Relaxed structures: Mg2P2O7

In Mg2P2O7, every P atom was replaced by N or As. Each began in the structure of Mg2P2O7, and the atoms and the lattice relaxed within its symmetry.

Mg2As2O7 (C2/m), held on the lattice of Mg2P2O7, relaxed in PBEsol (VASP):
{"group": "C2/m", "cell": {"a": 6.447, "b": 8.302, "c": 4.511, "beta": 103.43}, "sites": [["As", "4i", 0.2404, 0, 0.9003], ["Mg", "4h", 0, 0.306, 0.5], ["O", "2a", 0, 0, 0], ["O", "4i", 0.087, 0.5, 0.76], ["O", "8j", 0.2398, 0.1728, 0.7114]]}
